Ni4In3 (I4/mmm)

This crystal was modelled from Ag4In3 (I4/mmm) by replacing Ag by Ni.

How was it computed?
VASP relaxed the cell in r2SCAN, with PBE PAW potentials (Ni, In_d), a 500 eV cutoff, Gaussian smearing of 0.1 eV. A copy was also relaxed with the machine-learned potential MACE-MPA-0 and SOGGA11 (VASP).

Computing times, on virtual CPUs of a shared Intel Xeon server
Method | k-points | One run
r2SCAN (VASP) | 11×11×11 | not given
SOGGA11 (VASP) | 11×11×11 | not given
MACE-MPA-0 | n/a | under 1 s on 1 CPU
PBEsol+DMFT (w2dynamics) | 12×12×12 | 12 min on 8 CPUs
One run is the wall time to compute the 7-atom cell from scratch, at fixed geometry with those k-points, plus any analysis of its bands, orbitals and charges, which differs between methods. DMFT's k-points and times are for primitive cells, which can have fewer atoms, and one run covers its bands and all the iterations of its loop.

The cell's proportions changed by 26% as it relaxed. A machine-learned potential finds that this structure, once disturbed, distorts and gains at least 43 meV per atom. In a related crystal, the density of states at E_F still moved on a denser k-mesh. The properties listed below are for a state with no moment on Ni. SOGGA11 is a GGA of the Minnesota family, which keeps the gradient expansion to second order and was otherwise fitted to molecules. The density of states is a broadened average over interpolated bands, and can be 20% or more from the value at the Fermi level itself.

Where are the atoms?
The crystal is tetragonal (I4/mmm). Its primitive cell in fractional coordinates:
a, b, c = 3.094, 3.094, 11.314 Å; α, β, γ = 97.86°, 82.14°, 90°
Ni 0.124 0.876 0.752
Ni 0.876 0.124 0.248
Ni 0.4327 0.5673 0.1346
Ni 0.5673 0.4327 0.8654
In 0 0 0
In 0.3095 0.6905 0.381
In 0.6905 0.3095 0.619

What does the calculation predict?
Method | Formation energy (eV/atom) | Volume per atom (Å³) | Bulk modulus (GPa) | Density of states at E_F (states/eV per atom)
r2SCAN | 0.021 | 15.18 | n/a | 0.67
MACE-MPA-0 | 0.018 | 15.28 | 99 | n/a
SOGGA11 | −0.032 | 16.68 | n/a | 0.88

It has no band gap in r2SCAN, and the states at the Fermi level are mainly Ni d. Dynamical mean-field theory (PBEsol+DMFT in w2dynamics; U = 8.5 eV and J = 0.93 eV on Ni d) describes the paramagnet at 600 K. Such results depend on U and J. The paramagnet is a Fermi liquid. It has a mass enhancement of 1.5 and no large unscreened d moment.

What is known of its stability?
At 0 K, MACE-MPA-0 finds it unstable, with imaginary vibration in a supercell of 28 atoms (down to 51i cm⁻¹). In r2SCAN it is unstable against its elements.